Relaxed structures: TiCrC

One point defect at a time was put into TiCrC: C vacancy; Cr vacancy; Cr interstitial. The perfect cell has 36 atoms. Its lattice was held, and the atoms relaxed.

TiCrC (R3m), relaxed in r2SCAN+rVV10:
{"group": "R3m", "cell": {"a": 2.967, "c": 13.216}, "sites": [["C", "3a", 0, 0, 0.5086], ["Cr", "3a", 0, 0, 0.2437], ["Ti", "3a", 0, 0, 0.7476]]}

A neutral C vacancy in TiCrC (R3m), 36-atom cell, relaxed in r2SCAN:
35
Lattice="-4.4621 -4.2936 4.4141 -4.4621 4.2936 -4.4141 4.4621 -6.0111 -4.4141" pbc="T T T"
C -1.451 -2.561 -6.479
Cr 1.487 -4.104 -5.661
Cr 0.179 -1.804 -5.67
Cr -1.474 -4.282 -5.6
Cr -2.975 -1.728 -5.617
Ti -2.975 -5.156 -3.373
Ti -4.464 -2.576 -3.352
Ti -1.486 -2.576 -3.352
Ti -4.455 2.576 -3.364
Ti -0.011 -5.162 -3.331
Ti 2.986 -5.162 -3.331
Ti 1.487 -2.583 -3.288
Ti -2.975 0.019 -3.319
C -0.037 -6.854 -2.065
C -4.458 -4.315 -2.074
C -1.491 -4.315 -2.074
C 1.487 -4.307 -2.1
C -5.952 -1.711 -2.107
C -2.975 -1.721 -2.111
C 0.002 -1.711 -2.107
C -4.442 0.869 -2.05
C -1.507 0.869 -2.05
Cr -1.666 -6.098 -1.256
Cr -0.013 -8.575 -1.185
Cr -5.945 -3.425 -1.186
Cr -2.975 -3.443 -1.192
Cr -0.004 -3.425 -1.186
Cr -7.437 -0.854 -1.151
Cr -4.464 -0.887 -1.183
Cr -1.486 -0.887 -1.183
Ti -4.47 -4.288 1.083
Ti -1.48 -4.288 1.083
Ti -5.957 -1.718 1.05
Ti -2.975 -1.712 1.094
C -2.975 -3.436 2.336

A neutral C vacancy in TiCrC (R3m), 36-atom cell, relaxed in PBEsol:
35
Lattice="-4.4283 -4.2611 4.3915 -4.4283 4.2611 -4.3915 4.4283 -5.9655 -4.3915" pbc="T T T"
C -1.445 -2.543 -6.465
Cr -1.464 -4.247 -5.565
Cr 1.476 -4.086 -5.615
Cr 0.141 -1.778 -5.617
Cr -2.952 -1.712 -5.576
Ti -2.952 -5.123 -3.352
Ti -4.425 2.554 -3.353
Ti -0.007 -5.12 -3.32
Ti 2.959 -5.12 -3.32
Ti -4.429 -2.557 -3.33
Ti -1.475 -2.557 -3.33
Ti 1.476 -2.559 -3.287
Ti -2.952 0.018 -3.298
C -0.031 -6.804 -2.073
C -4.425 -4.284 -2.08
C -1.48 -4.284 -2.08
C 1.476 -4.272 -2.096
C -5.906 -1.7 -2.096
C -2.952 -1.711 -2.096
C 0.002 -1.7 -2.096
C -4.408 0.867 -2.052
C -1.496 0.867 -2.052
Cr -0.012 -8.508 -1.173
Cr -1.617 -6.039 -1.226
Cr -5.901 -3.405 -1.175
Cr -2.952 -3.427 -1.179
Cr -0.004 -3.405 -1.175
Cr -4.429 -0.873 -1.171
Cr -1.475 -0.873 -1.171
Cr -7.38 -0.849 -1.142
Ti -5.907 -1.707 1.039
Ti -4.439 -4.256 1.08
Ti -1.466 -4.256 1.08
Ti -2.952 -1.7 1.09
C -2.952 -3.41 2.316

A neutral C vacancy in TiCrC (R3m), 36-atom cell, relaxed in r2SCAN+rVV10:
35
Lattice="-4.4504 -4.2824 4.4054 -4.4504 4.2824 -4.4054 4.4504 -5.9953 -4.4054" pbc="T T T"
C -1.447 -2.554 -6.466
Cr 0.177 -1.799 -5.654
Cr -1.472 -4.271 -5.584
Cr 1.483 -4.09 -5.647
Cr -2.967 -1.723 -5.601
Ti -2.967 -5.143 -3.37
Ti -4.443 2.569 -3.361
Ti -0.01 -5.148 -3.33
Ti 2.977 -5.148 -3.33
Ti -4.452 -2.57 -3.35
Ti -1.481 -2.57 -3.35
Ti 1.483 -2.575 -3.286
Ti -2.967 0.019 -3.316
C -0.036 -6.836 -2.061
C -4.446 -4.304 -2.07
C -1.487 -4.304 -2.07
C 1.483 -4.296 -2.096
C -5.936 -1.706 -2.102
C -2.967 -1.717 -2.107
C 0.002 -1.706 -2.102
C -4.431 0.867 -2.045
C -1.503 0.867 -2.045
Cr -0.012 -8.553 -1.178
Cr -1.66 -6.082 -1.249
Cr -5.93 -3.417 -1.179
Cr -2.967 -3.434 -1.185
Cr -0.004 -3.417 -1.179
Cr -4.452 -0.884 -1.177
Cr -1.482 -0.884 -1.177
Cr -7.417 -0.852 -1.145
Ti -5.941 -1.713 1.045
Ti -4.458 -4.277 1.075
Ti -1.476 -4.277 1.075
Ti -2.967 -1.707 1.088
C -2.967 -3.428 2.329

A neutral Cr vacancy in TiCrC (R3m), 36-atom cell, relaxed in r2SCAN:
35
Lattice="-4.4621 -4.2936 4.4141 -4.4621 4.2936 -4.4141 4.4621 -6.0111 -4.4141" pbc="T T T"
C -1.533 -2.609 -6.315
Cr -1.56 -4.36 -5.573
Cr 1.56 -4.36 -5.573
Cr -3.042 -1.701 -5.6
Ti -1.547 -2.618 -3.477
Ti 1.547 -2.618 -3.477
Ti 0 -5.156 -3.364
Ti -4.462 -2.581 -3.352
Ti -2.997 0.034 -3.358
Ti -3.049 -5.203 -3.16
Ti 3.049 -5.203 -3.16
Ti -4.462 2.638 -3.159
C 0 -1.716 -2.375
C -5.99 -1.693 -2.155
C -2.934 -1.693 -2.155
C 0 -6.891 -2.119
C -1.479 -4.263 -2.104
C 1.479 -4.263 -2.104
C -1.445 0.821 -2.138
C -4.462 0.856 -2.021
C -2.929 -6.903 -1.901
C -4.462 -4.242 -1.901
Cr 0 -3.337 -1.262
Cr 0 -8.621 -1.172
Cr -1.42 -5.995 -1.186
Cr -5.987 -3.355 -1.196
Cr -2.937 -3.355 -1.196
Cr -7.522 -0.9 -1.243
Cr -4.462 -0.908 -1.214
Cr -1.402 -0.9 -1.243
Ti -4.462 -4.237 0.933
Ti -1.465 -4.259 1.056
Ti -5.945 -1.708 1.066
Ti -2.979 -1.708 1.066
C -3.017 -3.473 2.276

A neutral Cr vacancy in TiCrC (R3m), 36-atom cell, relaxed in PBEsol:
35
Lattice="-4.4283 -4.2611 4.3915 -4.4283 4.2611 -4.3915 4.4283 -5.9655 -4.3915" pbc="T T T"
C -1.511 -2.583 -6.272
Cr -3.021 -1.675 -5.563
Cr -1.547 -4.335 -5.537
Cr 1.547 -4.335 -5.537
Ti -1.527 -2.591 -3.459
Ti 1.527 -2.591 -3.459
Ti 0 -5.122 -3.347
Ti -4.428 -2.573 -3.332
Ti -2.977 0.034 -3.342
Ti -3.028 -5.166 -3.152
Ti 3.028 -5.166 -3.152
Ti -4.428 2.615 -3.145
C 0 -1.701 -2.343
C -5.94 -1.683 -2.156
C -2.916 -1.683 -2.156
C 0 -6.839 -2.11
C -1.469 -4.232 -2.117
C 1.469 -4.232 -2.117
C -1.437 0.819 -2.142
C -4.428 0.848 -2.02
C -2.918 -6.844 -1.881
C -4.428 -4.223 -1.886
Cr 0 -8.556 -1.167
Cr -1.407 -5.936 -1.171
Cr -5.951 -3.333 -1.184
Cr -2.905 -3.333 -1.184
Cr 0 -3.319 -1.248
Cr -7.456 -0.888 -1.229
Cr -4.428 -0.906 -1.2
Cr -1.4 -0.888 -1.229
Ti -4.428 -4.211 0.925
Ti -1.451 -4.227 1.049
Ti -5.908 -1.689 1.066
Ti -2.949 -1.689 1.066
C -2.991 -3.442 2.25

A neutral Cr vacancy in TiCrC (R3m), 36-atom cell, relaxed in r2SCAN+rVV10:
35
Lattice="-4.4504 -4.2824 4.4054 -4.4504 4.2824 -4.4054 4.4504 -5.9953 -4.4054" pbc="T T T"
C -1.525 -2.6 -6.292
Cr -1.556 -4.353 -5.556
Cr 1.556 -4.353 -5.556
Cr -3.035 -1.692 -5.584
Ti -1.542 -2.61 -3.48
Ti 1.542 -2.61 -3.48
Ti 0 -5.144 -3.362
Ti -2.991 0.034 -3.356
Ti -4.45 -2.579 -3.347
Ti -3.043 -5.19 -3.158
Ti 3.043 -5.19 -3.158
Ti -4.45 2.629 -3.156
C 0 -1.71 -2.373
C -5.974 -1.689 -2.153
C -2.926 -1.689 -2.153
C 0 -6.874 -2.113
C -1.474 -4.25 -2.106
C 1.474 -4.25 -2.106
C -1.441 0.819 -2.137
C -4.45 0.851 -2.017
C -2.925 -6.882 -1.887
C -4.45 -4.235 -1.887
Cr 0 -3.327 -1.258
Cr 0 -8.6 -1.165
Cr -1.416 -5.975 -1.178
Cr -5.976 -3.346 -1.189
Cr -2.924 -3.346 -1.189
Cr -7.502 -0.898 -1.237
Cr -4.45 -0.909 -1.207
Cr -1.398 -0.898 -1.237
Ti -4.45 -4.225 0.92
Ti -1.46 -4.248 1.049
Ti -5.933 -1.7 1.063
Ti -2.967 -1.7 1.063
C -3.01 -3.463 2.269

A neutral Cr interstitial in TiCrC (R3m), 36-atom cell, relaxed in r2SCAN:
37
Lattice="-4.4621 -4.2936 4.4141 -4.4621 4.2936 -4.4141 4.4621 -6.0111 -4.4141" pbc="T T T"
C -1.469 -2.612 -6.391
Cr -1.769 -4.472 -5.573
Cr 1.769 -4.472 -5.573
Cr 0 -1.405 -5.644
Cr -2.925 -1.739 -5.546
Cr 0 -3.444 -5.082
Ti -4.462 -2.473 -3.389
Ti -2.961 -5.171 -3.315
Ti 2.961 -5.171 -3.315
Ti -1.494 -2.604 -3.263
Ti 1.494 -2.604 -3.263
Ti -3.006 0.009 -3.334
Ti -4.462 2.579 -3.279
Ti 0 -5.145 -3.194
C -4.462 -4.147 -2.287
C -1.396 0.785 -2.281
C -5.94 -1.687 -2.076
C -2.985 -1.687 -2.076
C 0 -1.72 -2.07
C -2.993 -6.906 -1.977
C 0 -6.89 -2.001
C -1.51 -4.293 -1.999
C 1.51 -4.293 -1.999
C -4.462 0.885 -1.968
Cr 0 -8.663 -1.257
Cr -5.901 -3.394 -1.194
Cr -3.023 -3.394 -1.194
Cr -7.451 -0.848 -1.18
Cr -1.473 -0.848 -1.18
Cr -1.537 -6.032 -1.132
Cr 0 -3.408 -1.113
Cr -4.462 -0.826 -1.129
Ti -4.462 -4.383 0.989
Ti -1.456 -4.284 1.08
Ti -5.954 -1.685 1.073
Ti -2.97 -1.685 1.073
C -3.066 -3.509 2.133

A neutral Cr interstitial in TiCrC (R3m), 36-atom cell, relaxed in PBEsol:
37
Lattice="-4.4283 -4.2611 4.3915 -4.4283 4.2611 -4.3915 4.4283 -5.9655 -4.3915" pbc="T T T"
C -1.456 -2.592 -6.354
Cr 0 -1.387 -5.61
Cr -1.763 -4.441 -5.542
Cr 1.763 -4.441 -5.542
Cr -2.91 -1.724 -5.509
Cr 0 -3.419 -5.053
Ti -4.428 -2.453 -3.372
Ti -2.938 -5.134 -3.29
Ti 2.938 -5.134 -3.29
Ti -1.486 -2.584 -3.252
Ti 1.486 -2.584 -3.252
Ti -2.985 0.013 -3.318
Ti -4.428 2.563 -3.264
Ti 0 -5.111 -3.186
C -4.428 -4.109 -2.273
C -1.382 0.775 -2.273
C -5.895 -1.669 -2.076
C -2.961 -1.669 -2.076
C 0 -1.714 -2.076
C -2.972 -6.854 -1.963
C 0 -6.84 -2.007
C -1.496 -4.261 -2
C 1.496 -4.261 -2
C -4.428 0.883 -1.96
Cr 0 -8.602 -1.236
Cr -5.859 -3.362 -1.178
Cr -2.998 -3.362 -1.178
Cr -7.401 -0.846 -1.169
Cr -1.456 -0.846 -1.169
Cr -1.518 -5.985 -1.117
Cr 0 -3.384 -1.107
Cr -4.428 -0.823 -1.119
Ti -4.428 -4.354 0.98
Ti -1.443 -4.248 1.073
Ti -5.91 -1.672 1.073
Ti -2.946 -1.672 1.073
C -3.046 -3.486 2.119

A neutral Cr interstitial in TiCrC (R3m), 36-atom cell, relaxed in r2SCAN+rVV10:
37
Lattice="-4.4504 -4.2824 4.4054 -4.4504 4.2824 -4.4054 4.4504 -5.9953 -4.4054" pbc="T T T"
C -1.465 -2.606 -6.377
Cr -1.766 -4.463 -5.558
Cr 1.766 -4.463 -5.558
Cr 0 -1.4 -5.629
Cr -2.918 -1.734 -5.529
Cr 0 -3.437 -5.068
Ti -4.45 -2.466 -3.387
Ti -2.953 -5.158 -3.311
Ti 2.953 -5.158 -3.311
Ti -1.491 -2.597 -3.261
Ti 1.491 -2.597 -3.261
Ti -2.998 0.01 -3.333
Ti -4.45 2.573 -3.276
Ti 0 -5.133 -3.19
C -4.45 -4.135 -2.282
C -1.392 0.782 -2.278
C -5.924 -1.682 -2.072
C -2.976 -1.682 -2.072
C 0 -1.717 -2.068
C -2.985 -6.888 -1.972
C 0 -6.873 -1.996
C -1.506 -4.281 -1.995
C 1.506 -4.281 -1.995
C -4.45 0.883 -1.966
Cr 0 -8.643 -1.249
Cr -5.885 -3.384 -1.187
Cr -3.016 -3.384 -1.187
Cr -7.433 -0.846 -1.174
Cr -1.468 -0.846 -1.174
Cr -1.533 -6.016 -1.124
Cr 0 -3.398 -1.107
Cr -4.45 -0.823 -1.123
Ti -4.45 -4.373 0.983
Ti -1.452 -4.272 1.072
Ti -5.939 -1.679 1.067
Ti -2.962 -1.679 1.067
C -3.058 -3.5 2.127
